Relaxed structures: Bi3Te2S

In Bi3Te2S, one Bi atom in 18 (next to 6 Te) was replaced by Sn, Sb or Pb. All runs used one cell of 36 atoms, in which the atoms and the lattice relaxed.

Bi3Te2S (P-3m1), relaxed in r2SCAN+D3(BJ) (our DFT code):
{"group": "P-3m1", "cell": {"a": 4.323, "c": 23.794}, "sites": [["Bi", "2c", 0, 0, 0.103], ["Bi", "2d", "1/3", "2/3", 0.2769], ["Bi", "2d", "1/3", "2/3", 0.5356], ["S", "2d", "1/3", "2/3", 0.0517], ["Te", "2c", 0, 0, 0.3512], ["Te", "2d", "1/3", "2/3", 0.8094]]}

Bi3Te2S (P-3m1), relaxed in vdW-DF3-opt2 (Quantum ESPRESSO):
{"group": "P-3m1", "cell": {"a": 4.351, "c": 23.313}, "sites": [["Bi", "2c", 0, 0, 0.1005], ["Bi", "2d", "1/3", "2/3", 0.4632], ["Bi", "2d", "1/3", "2/3", 0.7226], ["S", "2d", "1/3", "2/3", 0.9531], ["Te", "2c", 0, 0, 0.3542], ["Te", "2d", "1/3", "2/3", 0.1898]]}

Bi3Te2S (P-3m1), relaxed in r2SCAN+rVV10+SOC (our DFT code):
{"group": "P-3m1", "cell": {"a": 4.338, "c": 23.588}, "sites": [["Bi", "2c", 0, 0, 0.1009], ["Bi", "2d", "1/3", "2/3", 0.2761], ["Bi", "2d", "1/3", "2/3", 0.5371], ["S", "2d", "1/3", "2/3", 0.0485], ["Te", "2c", 0, 0, 0.3523], ["Te", "2d", "1/3", "2/3", 0.8105]]}

Bi3Te2S (P-3m1), relaxed in HSE06+D3(BJ) (our DFT code):
{"group": "P-3m1", "cell": {"a": 4.253, "c": 23.123}, "sites": [["Bi", "2c", 0, 0, 0.1032], ["Bi", "2d", "1/3", "2/3", 0.2796], ["Bi", "2d", "1/3", "2/3", 0.5368], ["S", "2d", "1/3", "2/3", 0.0505], ["Te", "2c", 0, 0, 0.3558], ["Te", "2d", "1/3", "2/3", 0.808]]}

Bi3Te2S (P-3m1), relaxed in LDA (CP2K):
{"group": "P-3m1", "cell": {"a": 4.302, "c": 22.739}, "sites": [["Bi", "2c", 0, 0, 0.0985], ["Bi", "2d", "1/3", "2/3", 0.463], ["Bi", "2d", "1/3", "2/3", 0.7231], ["S", "2d", "1/3", "2/3", 0.9572], ["Te", "2c", 0, 0, 0.3552], ["Te", "2d", "1/3", "2/3", 0.1883]]}

Sn substituting for Bi (next to 6 Te) in Bi3Te2S (P-3m1), 1 in 18, relaxed in r2SCAN+D3(BJ) (our DFT code):
{"group": "P31m", "cell": {"a": 7.452, "c": 23.888}, "sites": [["Bi", "1a", 0, 0, 0.467], ["Bi", "2b", "1/3", "2/3", 0.465], ["Bi", "2b", "1/3", "2/3", 0.722], ["Bi", "3c", 0, 0.3332, 0.2769], ["Bi", "3c", 0, 0.3367, 0.5374], ["Bi", "3c", 0, 0.6655, 0.8957], ["Bi", "3c", 0, 0.6662, 0.1024], ["S", "1a", 0, 0, 0.9475], ["S", "2b", "1/3", "2/3", 0.9481], ["S", "3c", 0, 0.3336, 0.0512], ["Sn", "1a", 0, 0, 0.7242], ["Te", "1a", 0, 0, 0.191], ["Te", "2b", "1/3", "2/3", 0.1907], ["Te", "3c", 0, 0.3334, 0.8087], ["Te", "3c", 0, 0.6673, 0.3517], ["Te", "3c", 0, 0.6707, 0.6489]]}

Sn substituting for Bi (next to 6 Te) in Bi3Te2S (P-3m1), 1 in 18, relaxed in rVV10 (our DFT code):
{"group": "P31m", "cell": {"a": 7.611, "c": 23.837}, "sites": [["Bi", "1a", 0, 0, 0.4652], ["Bi", "2b", "1/3", "2/3", 0.4638], ["Bi", "2b", "1/3", "2/3", 0.7217], ["Bi", "3c", 0, 0.3332, 0.2773], ["Bi", "3c", 0, 0.3358, 0.538], ["Bi", "3c", 0, 0.6656, 0.8986], ["Bi", "3c", 0, 0.6662, 0.0997], ["S", "1a", 0, 0, 0.9513], ["S", "2b", "1/3", "2/3", 0.9519], ["S", "3c", 0, 0.3335, 0.0476], ["Sn", "1a", 0, 0, 0.7237], ["Te", "1a", 0, 0, 0.1901], ["Te", "2b", "1/3", "2/3", 0.1898], ["Te", "3c", 0, 0.3341, 0.8101], ["Te", "3c", 0, 0.6673, 0.3537], ["Te", "3c", 0, 0.6687, 0.6468]]}

Sn substituting for Bi (next to 6 Te) in Bi3Te2S (P-3m1), 1 in 18, relaxed in vdW-DF3-opt2 (Quantum ESPRESSO):
{"group": "P31m", "cell": {"a": 7.492, "c": 23.495}, "sites": [["Bi", "1a", 0, 0, 0.5348], ["Bi", "2b", "1/3", "2/3", 0.2781], ["Bi", "2b", "1/3", "2/3", 0.5364], ["Bi", "3c", 0, 0.3338, 0.9], ["Bi", "3c", 0, 0.3344, 0.1017], ["Bi", "3c", 0, 0.6639, 0.4616], ["Bi", "3c", 0, 0.6667, 0.7228], ["S", "1a", 0, 0, 0.0479], ["S", "2b", "1/3", "2/3", 0.0473], ["S", "3c", 0, 0.6666, 0.9534], ["Sn", "1a", 0, 0, 0.2763], ["Te", "1a", 0, 0, 0.81], ["Te", "2b", "1/3", "2/3", 0.8102], ["Te", "3c", 0, 0.3302, 0.3534], ["Te", "3c", 0, 0.3327, 0.6459], ["Te", "3c", 0, 0.6665, 0.1901]]}

Sn substituting for Bi (next to 6 Te) in Bi3Te2S (P-3m1), 1 in 18, relaxed in LDA (CP2K):
{"group": "P31m", "cell": {"a": 7.405, "c": 22.939}, "sites": [["Bi", "1a", 0, 0, 0.4653], ["Bi", "2b", "1/3", "2/3", 0.4632], ["Bi", "2b", "1/3", "2/3", 0.7226], ["Bi", "3c", 0, 0.3333, 0.2766], ["Bi", "3c", 0, 0.3367, 0.5384], ["Bi", "3c", 0, 0.6655, 0.9003], ["Bi", "3c", 0, 0.6662, 0.0979], ["S", "1a", 0, 0, 0.956], ["S", "2b", "1/3", "2/3", 0.9567], ["S", "3c", 0, 0.3337, 0.0425], ["Sn", "1a", 0, 0, 0.7245], ["Te", "1a", 0, 0, 0.1885], ["Te", "2b", "1/3", "2/3", 0.1881], ["Te", "3c", 0, 0.332, 0.8112], ["Te", "3c", 0, 0.6674, 0.3549], ["Te", "3c", 0, 0.6724, 0.6463]]}

Sb substituting for Bi (next to 6 Te) in Bi3Te2S (P-3m1), 1 in 18, relaxed in r2SCAN+D3(BJ) (our DFT code):
{"group": "P31m", "cell": {"a": 7.475, "c": 23.792}, "sites": [["Bi", "1a", 0, 0, 0.4664], ["Bi", "2b", "1/3", "2/3", 0.4646], ["Bi", "2b", "1/3", "2/3", 0.7242], ["Bi", "3c", 0, 0.3334, 0.277], ["Bi", "3c", 0, 0.336, 0.5366], ["Bi", "3c", 0, 0.6652, 0.896], ["Bi", "3c", 0, 0.6666, 0.1028], ["S", "1a", 0, 0, 0.9471], ["S", "2b", "1/3", "2/3", 0.9478], ["S", "3c", 0, 0.3333, 0.0513], ["Sb", "1a", 0, 0, 0.7214], ["Te", "1a", 0, 0, 0.1906], ["Te", "2b", "1/3", "2/3", 0.1906], ["Te", "3c", 0, 0.3309, 0.8082], ["Te", "3c", 0, 0.6669, 0.3516], ["Te", "3c", 0, 0.6745, 0.6498]]}

Sb substituting for Bi (next to 6 Te) in Bi3Te2S (P-3m1), 1 in 18, relaxed in rVV10 (our DFT code):
{"group": "P31m", "cell": {"a": 7.639, "c": 23.656}, "sites": [["Bi", "1a", 0, 0, 0.535], ["Bi", "2b", "1/3", "2/3", 0.2768], ["Bi", "2b", "1/3", "2/3", 0.5364], ["Bi", "3c", 0, 0.3333, 0.9], ["Bi", "3c", 0, 0.3346, 0.1012], ["Bi", "3c", 0, 0.6645, 0.4625], ["Bi", "3c", 0, 0.6666, 0.7223], ["S", "1a", 0, 0, 0.0489], ["S", "2b", "1/3", "2/3", 0.0482], ["S", "3c", 0, 0.6667, 0.9525], ["Sb", "1a", 0, 0, 0.2792], ["Te", "1a", 0, 0, 0.8101], ["Te", "2b", "1/3", "2/3", 0.8101], ["Te", "3c", 0, 0.3266, 0.3528], ["Te", "3c", 0, 0.3331, 0.6458], ["Te", "3c", 0, 0.669, 0.1909]]}

Sb substituting for Bi (next to 6 Te) in Bi3Te2S (P-3m1), 1 in 18, relaxed in vdW-DF3-opt2 (Quantum ESPRESSO):
{"group": "P31m", "cell": {"a": 7.524, "c": 23.291}, "sites": [["Bi", "1a", 0, 0, 0.535], ["Bi", "2b", "1/3", "2/3", 0.2767], ["Bi", "2b", "1/3", "2/3", 0.5366], ["Bi", "3c", 0, 0.3333, 0.8998], ["Bi", "3c", 0, 0.3347, 0.1014], ["Bi", "3c", 0, 0.6643, 0.4622], ["Bi", "3c", 0, 0.6665, 0.7224], ["S", "1a", 0, 0, 0.048], ["S", "2b", "1/3", "2/3", 0.0473], ["S", "3c", 0, 0.6667, 0.9535], ["Sb", "1a", 0, 0, 0.2787], ["Te", "1a", 0, 0, 0.8102], ["Te", "2b", "1/3", "2/3", 0.8102], ["Te", "3c", 0, 0.3263, 0.3532], ["Te", "3c", 0, 0.3331, 0.6454], ["Te", "3c", 0, 0.6693, 0.1909]]}

Sb substituting for Bi (next to 6 Te) in Bi3Te2S (P-3m1), 1 in 18, relaxed in HSE06+D3(BJ) (our DFT code):
{"group": "P31m", "cell": {"a": 7.354, "c": 23.11}, "sites": [["Bi", "1a", 0, 0, 0.5346], ["Bi", "2b", "1/3", "2/3", 0.2786], ["Bi", "2b", "1/3", "2/3", 0.5366], ["Bi", "3c", 0, 0.3333, 0.8971], ["Bi", "3c", 0, 0.3349, 0.1043], ["Bi", "3c", 0, 0.6636, 0.4622], ["Bi", "3c", 0, 0.6665, 0.7202], ["S", "1a", 0, 0, 0.0518], ["S", "2b", "1/3", "2/3", 0.051], ["S", "3c", 0, 0.6668, 0.95], ["Sb", "1a", 0, 0, 0.2813], ["Te", "1a", 0, 0, 0.808], ["Te", "2b", "1/3", "2/3", 0.808], ["Te", "3c", 0, 0.3257, 0.3546], ["Te", "3c", 0, 0.333, 0.6439], ["Te", "3c", 0, 0.67, 0.1933]]}

Sb substituting for Bi (next to 6 Te) in Bi3Te2S (P-3m1), 1 in 18, relaxed in LDA (CP2K):
{"group": "P31m", "cell": {"a": 7.44, "c": 22.719}, "sites": [["Bi", "1a", 0, 0, 0.5354], ["Bi", "2b", "1/3", "2/3", 0.2764], ["Bi", "2b", "1/3", "2/3", 0.5367], ["Bi", "3c", 0, 0.3333, 0.9018], ["Bi", "3c", 0, 0.3348, 0.0993], ["Bi", "3c", 0, 0.6646, 0.4621], ["Bi", "3c", 0, 0.6665, 0.7229], ["S", "1a", 0, 0, 0.0438], ["S", "2b", "1/3", "2/3", 0.0432], ["S", "3c", 0, 0.6668, 0.9577], ["Sb", "1a", 0, 0, 0.2776], ["Te", "1a", 0, 0, 0.8117], ["Te", "2b", "1/3", "2/3", 0.8117], ["Te", "3c", 0, 0.3268, 0.3542], ["Te", "3c", 0, 0.3331, 0.6444], ["Te", "3c", 0, 0.6699, 0.1894]]}

Pb substituting for Bi (next to 6 Te) in Bi3Te2S (P-3m1), 1 in 18, relaxed in r2SCAN+D3(BJ) (our DFT code):
{"group": "P31m", "cell": {"a": 7.467, "c": 23.873}, "sites": [["Bi", "1a", 0, 0, 0.5348], ["Bi", "2b", "1/3", "2/3", 0.2787], ["Bi", "2b", "1/3", "2/3", 0.5346], ["Bi", "3c", 0, 0.3335, 0.1035], ["Bi", "3c", 0, 0.3338, 0.8977], ["Bi", "3c", 0, 0.6664, 0.4631], ["Bi", "3c", 0, 0.6669, 0.7232], ["Pb", "1a", 0, 0, 0.2756], ["S", "1a", 0, 0, 0.0515], ["S", "2b", "1/3", "2/3", 0.0513], ["S", "3c", 0, 0.6663, 0.9485], ["Te", "1a", 0, 0, 0.8089], ["Te", "2b", "1/3", "2/3", 0.8092], ["Te", "3c", 0, 0.3328, 0.6485], ["Te", "3c", 0, 0.3404, 0.3529], ["Te", "3c", 0, 0.6626, 0.1899]]}

Pb substituting for Bi (next to 6 Te) in Bi3Te2S (P-3m1), 1 in 18, relaxed in rVV10 (our DFT code):
{"group": "P31m", "cell": {"a": 7.622, "c": 23.843}, "sites": [["Bi", "1a", 0, 0, 0.4638], ["Bi", "2b", "1/3", "2/3", 0.464], ["Bi", "2b", "1/3", "2/3", 0.7212], ["Bi", "3c", 0, 0.3331, 0.2772], ["Bi", "3c", 0, 0.3336, 0.5374], ["Bi", "3c", 0, 0.6662, 0.0997], ["Bi", "3c", 0, 0.6666, 0.8992], ["Pb", "1a", 0, 0, 0.7243], ["S", "1a", 0, 0, 0.9521], ["S", "2b", "1/3", "2/3", 0.9524], ["S", "3c", 0, 0.3336, 0.0479], ["Te", "1a", 0, 0, 0.1901], ["Te", "2b", "1/3", "2/3", 0.1899], ["Te", "3c", 0, 0.3375, 0.8112], ["Te", "3c", 0, 0.6604, 0.6455], ["Te", "3c", 0, 0.6672, 0.3535]]}

Pb substituting for Bi (next to 6 Te) in Bi3Te2S (P-3m1), 1 in 18, relaxed in vdW-DF3-opt2 (Quantum ESPRESSO):
{"group": "P31m", "cell": {"a": 7.504, "c": 23.505}, "sites": [["Bi", "1a", 0, 0, 0.5362], ["Bi", "2b", "1/3", "2/3", 0.2784], ["Bi", "2b", "1/3", "2/3", 0.536], ["Bi", "3c", 0, 0.3335, 0.101], ["Bi", "3c", 0, 0.3337, 0.9001], ["Bi", "3c", 0, 0.6663, 0.4621], ["Bi", "3c", 0, 0.6668, 0.7232], ["Pb", "1a", 0, 0, 0.2757], ["S", "1a", 0, 0, 0.0471], ["S", "2b", "1/3", "2/3", 0.0467], ["S", "3c", 0, 0.6665, 0.9531], ["Te", "1a", 0, 0, 0.81], ["Te", "2b", "1/3", "2/3", 0.8102], ["Te", "3c", 0, 0.3327, 0.6464], ["Te", "3c", 0, 0.3386, 0.3547], ["Te", "3c", 0, 0.6631, 0.1888]]}

Pb substituting for Bi (next to 6 Te) in Bi3Te2S (P-3m1), 1 in 18, relaxed in r2SCAN+rVV10+SOC (our DFT code):
{"group": "P31m", "cell": {"a": 7.485, "c": 23.775}, "sites": [["Bi", "1a", 0, 0, 0.5365], ["Bi", "2b", "1/3", "2/3", 0.2777], ["Bi", "2b", "1/3", "2/3", 0.5364], ["Bi", "3c", 0, 0.3335, 0.1015], ["Bi", "3c", 0, 0.3336, 0.8992], ["Bi", "3c", 0, 0.6665, 0.4615], ["Bi", "3c", 0, 0.6668, 0.7243], ["Pb", "1a", 0, 0, 0.274], ["S", "1a", 0, 0, 0.0487], ["S", "2b", "1/3", "2/3", 0.0484], ["S", "3c", 0, 0.6666, 0.9513], ["Te", "1a", 0, 0, 0.8104], ["Te", "2b", "1/3", "2/3", 0.8104], ["Te", "3c", 0, 0.333, 0.6484], ["Te", "3c", 0, 0.3381, 0.3529], ["Te", "3c", 0, 0.6631, 0.1891]]}

Pb substituting for Bi (next to 6 Te) in Bi3Te2S (P-3m1), 1 in 18, relaxed in LDA (CP2K):
{"group": "P31m", "cell": {"a": 7.412, "c": 22.96}, "sites": [["Bi", "1a", 0, 0, 0.4639], ["Bi", "2b", "1/3", "2/3", 0.4635], ["Bi", "2b", "1/3", "2/3", 0.7224], ["Bi", "3c", 0, 0.3332, 0.2764], ["Bi", "3c", 0, 0.3343, 0.538], ["Bi", "3c", 0, 0.6662, 0.0979], ["Bi", "3c", 0, 0.6664, 0.9008], ["Pb", "1a", 0, 0, 0.7246], ["S", "1a", 0, 0, 0.9567], ["S", "2b", "1/3", "2/3", 0.9571], ["S", "3c", 0, 0.3337, 0.0427], ["Te", "1a", 0, 0, 0.1885], ["Te", "2b", "1/3", "2/3", 0.1882], ["Te", "3c", 0, 0.3354, 0.8124], ["Te", "3c", 0, 0.6649, 0.6452], ["Te", "3c", 0, 0.6673, 0.3547]]}
